Relaxed structures: SrP2

In SrP2, one P atom in 24 (site 1 of 3) was replaced by Sn or Pb. All runs used one cell of 36 atoms, in which the atoms and the lattice relaxed.

SrP2 (P21/c), relaxed in HSE06:
{"group": "P2_1/c", "cell": {"a": 6.15, "b": 11.942, "c": 7.47, "beta": 126.7}, "sites": [["P", "4e", 0.1617, 0.1921, 0.8327], ["P", "4e", 0.2903, 0.133, 0.4329], ["P", "4e", 0.4316, 0.1023, 0.7816], ["Sr", "2a", 0, 0, 0], ["Sr", "4e", 0.2912, 0.6669, 0.1881]]}

Sn substituting for P (site 1 of 3) in SrP2 (P21/c), 1 in 24, relaxed in r2SCAN:
36
Lattice="4.5134 -0.0144 -6.0479 7.8933 0.011 6.0529 6.2067 -11.9945 -0.0235" pbc="T T T"
P 8.629 -7.618 -5.656
P 8.942 -9.715 -5.031
P 5.932 -4.777 -4.406
Sr 7.425 -1.901 -4.114
P 4.329 -1.623 -3.486
Sr 8.412 -6.126 -3.008
P 12.561 -10.446 -2.627
P 12.912 -8.357 -2.014
P 6.704 -8.332 -1.994
Sr 9.431 -10.012 -1.901
P 11.037 -7.242 -1.712
Sr 5.213 -3.994 -1.358
P 3.658 -1.22 -1.386
P 9.75 -1.151 -1.175
Sr 11.479 -4.002 -1.11
P 7.901 -2.326 -1.009
P 8.315 -4.43 -0.519
Sr 6.183 -0.052 0.064
P 10.334 -7.603 0.385
P 10.632 -9.703 0.999
Sr 7.183 -7.953 1.126
Sr 13.369 -8.022 1.127
P 14.925 -10.763 1.328
P 8.712 -10.747 1.302
P 7.856 -4.798 1.631
P 11.895 -3.712 1.939
Sn 5.646 -3.617 1.874
Sr 9.176 -1.959 1.944
P 6.197 -1.367 2.902
Sr 10.192 -6.064 3.038
P 14.245 -10.39 3.429
Sr 11.105 -10.016 4.145
P 12.706 -7.243 4.348
P 9.679 -2.287 5.053
P 9.997 -4.394 5.607
Sr 7.865 0.004 6.005

Sn substituting for P (site 1 of 3) in SrP2 (P21/c), 1 in 24, relaxed in PBEsol:
36
Lattice="4.416 -0.0179 -5.9367 7.8038 0.0033 6.0019 6.124 -11.7708 0.0077" pbc="T T T"
P 8.436 -7.448 -5.597
P 8.816 -9.528 -4.952
P 5.783 -4.756 -4.219
Sr 7.255 -1.88 -3.991
P 4.268 -1.54 -3.37
Sr 8.324 -5.942 -2.983
P 12.309 -10.344 -2.598
P 6.66 -8.148 -1.979
Sr 9.273 -9.784 -1.852
P 12.72 -8.284 -1.938
P 10.908 -7.064 -1.714
Sr 5.116 -3.904 -1.276
P 3.542 -1.139 -1.283
Sr 11.328 -3.939 -1.015
P 9.561 -1.1 -1.008
P 7.759 -2.355 -0.934
P 8.224 -4.433 -0.396
Sr 6.084 -0.063 0.093
P 10.143 -7.397 0.371
P 10.501 -9.474 1.013
Sr 7.073 -7.851 1.112
P 8.624 -10.601 1.233
Sr 13.173 -7.916 1.169
P 14.745 -10.64 1.33
P 7.694 -4.78 1.743
Sn 5.607 -3.389 1.885
P 11.698 -3.621 1.999
Sr 9.068 -1.975 1.986
P 6.203 -1.188 2.988
Sr 10.056 -5.99 3.058
P 14.014 -10.201 3.408
Sr 10.951 -9.831 4.116
P 12.578 -7.064 4.27
P 9.546 -2.337 5.049
P 9.93 -4.416 5.652
Sr 7.786 -0.034 5.906

Sn substituting for P (site 1 of 3) in SrP2 (P21/c), 1 in 24, relaxed in HSE06:
36
Lattice="4.4857 -0.0186 -6.0185 7.9133 0.0082 6.0745 6.2095 -11.9892 -0.0012" pbc="T T T"
P 8.609 -7.633 -5.6
P 8.915 -9.728 -4.991
P 5.926 -4.769 -4.383
Sr 7.408 -1.906 -4.087
P 4.316 -1.639 -3.469
Sr 8.396 -6.123 -2.977
P 12.55 -10.435 -2.56
P 6.691 -8.322 -1.97
P 12.893 -8.346 -1.96
Sr 9.424 -10.014 -1.859
P 11.011 -7.252 -1.656
Sr 5.19 -3.994 -1.353
P 3.664 -1.232 -1.371
Sr 11.466 -3.996 -1.061
P 9.749 -1.169 -1.13
P 7.889 -2.322 -0.97
P 8.294 -4.424 -0.494
Sr 6.183 -0.047 0.085
P 10.335 -7.616 0.438
P 10.629 -9.717 1.034
Sr 13.373 -8.024 1.182
Sr 7.193 -7.949 1.157
P 8.705 -10.736 1.344
P 14.915 -10.758 1.392
P 7.888 -4.795 1.661
Sn 5.686 -3.611 1.874
P 11.904 -3.726 1.983
Sr 9.18 -1.952 1.984
P 6.196 -1.361 2.908
Sr 10.207 -6.07 3.075
P 14.254 -10.384 3.489
Sr 11.123 -10.024 4.179
P 12.707 -7.257 4.398
P 9.696 -2.278 5.085
P 10.009 -4.384 5.623
Sr 7.883 0.003 6.033

Pb substituting for P (site 1 of 3) in SrP2 (P21/c), 1 in 24, relaxed in r2SCAN:
36
Lattice="4.5144 -0.0055 -6.0586 7.8855 -0.0034 6.0564 6.2086 -12.0213 -0.0054" pbc="T T T"
P 8.636 -7.608 -5.631
P 8.937 -9.707 -5.012
P 5.982 -4.763 -4.421
Sr 7.422 -1.833 -4.09
P 4.315 -1.637 -3.515
Sr 8.387 -6.21 -2.923
P 12.565 -10.47 -2.627
P 6.688 -8.399 -1.954
P 12.923 -8.385 -2
Sr 9.435 -10.048 -1.89
P 11.053 -7.261 -1.697
Sr 5.228 -3.978 -1.42
P 3.673 -1.226 -1.407
Sr 11.483 -3.983 -1.152
P 9.745 -1.157 -1.188
P 7.891 -2.324 -0.986
P 8.311 -4.432 -0.502
Sr 6.181 -0.039 0.061
P 10.343 -7.619 0.396
P 10.631 -9.72 1.009
Sr 13.375 -8.037 1.135
Sr 7.188 -7.955 1.154
P 8.703 -10.753 1.306
P 14.919 -10.787 1.334
P 7.901 -4.821 1.647
Pb 5.546 -3.726 1.835
P 11.905 -3.749 1.91
Sr 9.15 -1.963 1.956
P 6.13 -1.372 2.87
Sr 10.203 -6.097 3.061
P 14.234 -10.458 3.439
Sr 11.112 -10.062 4.152
P 12.71 -7.274 4.381
P 9.679 -2.281 5.072
P 10.005 -4.392 5.602
Sr 14.051 -12.014 6.017

Pb substituting for P (site 1 of 3) in SrP2 (P21/c), 1 in 24, relaxed in PBEsol:
36
Lattice="4.4176 -0.0069 -5.9559 7.7941 -0.0064 6.0116 6.1187 -11.7886 0.0239" pbc="T T T"
P 8.433 -7.404 -5.589
P 8.798 -9.48 -4.932
P 5.843 -4.729 -4.259
Sr 7.27 -1.799 -3.961
P 4.255 -1.563 -3.408
Sr 8.27 -6.054 -2.875
P 12.311 -10.366 -2.61
P 6.627 -8.254 -1.926
P 12.724 -8.317 -1.922
Sr 9.277 -9.819 -1.846
P 10.927 -7.072 -1.711
Sr 5.125 -3.882 -1.35
P 3.574 -1.147 -1.31
Sr 11.325 -3.91 -1.059
P 9.569 -1.105 -1.037
P 7.744 -2.326 -0.898
P 8.212 -4.416 -0.388
Sr 6.075 -0.031 0.096
P 10.145 -7.381 0.372
P 10.491 -9.455 1.025
Sr 7.073 -7.835 1.141
P 8.618 -10.59 1.232
Sr 13.174 -7.919 1.178
P 14.741 -10.652 1.32
P 7.762 -4.791 1.755
Pb 5.495 -3.54 1.849
P 11.701 -3.665 1.97
Sr 9.042 -1.97 2
P 6.107 -1.221 2.931
Sr 10.061 -6.031 3.097
P 13.989 -10.293 3.408
Sr 10.955 -9.867 4.124
P 12.589 -7.087 4.301
P 9.538 -2.289 5.083
P 9.922 -4.382 5.633
Sr 13.872 -11.789 5.982

Pb substituting for P (site 1 of 3) in SrP2 (P21/c), 1 in 24, relaxed in HSE06:
36
Lattice="4.4891 -0.01 -6.0342 7.9047 -0.0085 6.0792 6.2148 -12.0226 0.0161" pbc="T T T"
P 8.625 -7.633 -5.581
P 8.915 -9.732 -4.978
P 5.98 -4.755 -4.4
Sr 7.406 -1.841 -4.069
P 4.301 -1.654 -3.502
Sr 8.377 -6.205 -2.905
P 12.558 -10.461 -2.561
P 12.907 -8.375 -1.951
Sr 9.433 -10.054 -1.85
P 6.681 -8.387 -1.934
P 11.027 -7.279 -1.641
Sr 5.203 -3.982 -1.414
P 3.675 -1.239 -1.397
Sr 11.468 -3.988 -1.1
P 9.75 -1.183 -1.144
P 7.882 -2.323 -0.952
P 8.282 -4.431 -0.486
Sr 6.179 -0.04 0.078
P 10.351 -7.643 0.451
P 10.629 -9.747 1.043
Sr 7.204 -7.954 1.183
Sr 13.385 -8.046 1.186
P 14.908 -10.788 1.398
P 8.694 -10.747 1.352
P 7.945 -4.819 1.671
Pb 5.601 -3.717 1.835
P 11.917 -3.768 1.95
Sr 9.149 -1.951 1.998
P 6.127 -1.362 2.877
Sr 10.224 -6.107 3.096
P 14.25 -10.455 3.502
Sr 11.132 -10.083 4.185
P 12.71 -7.3 4.431
P 9.693 -2.279 5.103
P 10.016 -4.389 5.62
Sr 14.076 -12.023 6.066
